Relaxed structures: In3Al2N5

In In3Al2N5, every N atom was replaced by P or As. Each began in the structure of In3Al2N5, and the atoms and the lattice relaxed within its symmetry.

In3Al2As5 (R3m), relaxed in PBE:
{"group": "R3m", "cell": {"a": 4.241, "c": 52.012}, "sites": [["Al", "3a", 0, 0, 0.1992], ["Al", "3a", 0, 0, 0.4007], ["As", "3a", 0, 0, 0.0533], ["As", "3a", 0, 0, 0.2467], ["As", "3a", 0, 0, 0.4482], ["As", "3a", 0, 0, 0.6497], ["As", "3a", 0, 0, 0.8517], ["In", "3a", 0, 0, 0.0017], ["In", "3a", 0, 0, 0.5986], ["In", "3a", 0, 0, 0.8002]]}
